Computed properties of AuAlPt2F12 (P-1)

AuAlPt2F12 was modelled from CuAlPt2F12 (P-1; itself made from ZnPtF6 by substitution) by replacing Cu by Au.

Method
We optimised the atoms and lattice with plane-wave r2SCAN in VASP, keeping the symmetry. We then ran the hybrid HSE06 (Quantum ESPRESSO) on the result. For comparison we relaxed it with PBEsol (VASP).

Computing times, on virtual CPUs of a shared AMD EPYC server
Method | k-points | One run
r2SCAN (VASP) | 6×6×3 | not given
r2SCAN (GPAW) | 6×6×3 | 11 min on 8 CPUs
PBEsol (VASP) | 6×6×3 | not given
HSE06 (Quantum ESPRESSO) | 3×3×2 | not given
One run is the wall time to compute the 16-atom cell from scratch, at fixed geometry with those k-points, plus any analysis of its bands, orbitals and charges, which differs between methods.

The HSE06 k-mesh misses a band edge, which was reached by a step of 0.14 eV along the r2SCAN bands. Spin-orbit coupling is left out of the properties listed below, though the crystal holds Pt.

Structure
Triclinic, P-1 (No. 2), with a = 4.872 Å, b = 5.282 Å, c = 9.536 Å, α = 74.3°, β = 87.1°, γ = 63.2°
F 2i (0.455, 0.254, 0.333), 2i (0.000, 0.228, 0.610), 2i (0.479, 0.238, 0.732), 2i (0.013, 0.742, 0.100), 2i (0.414, 0.272, 0.037), 2i (0.933, 0.275, 0.166)
Al 1c (0, 1/2, 0)
Au 1h (1/2, 1/2, 1/2)
Pt 2i (0.721, 0.013, 0.216)

Properties
Property | r2SCAN | HSE06 | PBEsol
Band gap (eV) | 1.13 | 2.01 | 0.89
Formation energy (eV/atom) | −1.935 | n/a | −1.714
Volume per atom (Å³) | 13.13 | n/a | 13.33
Harmonic-mean hole mass (m_e) | 3.68 | n/a | 2.92

In r2SCAN the gap is nearly direct; the valence edge is mainly Au d; the conduction edge is mainly Pt d and F p. mBJ in the program VASP has no result, as it failed a test of convergence.

Stability
At 0 K, the machine-learned potential PET-MAD-S 1.6 finds no imaginary vibration in a supercell of 64 atoms.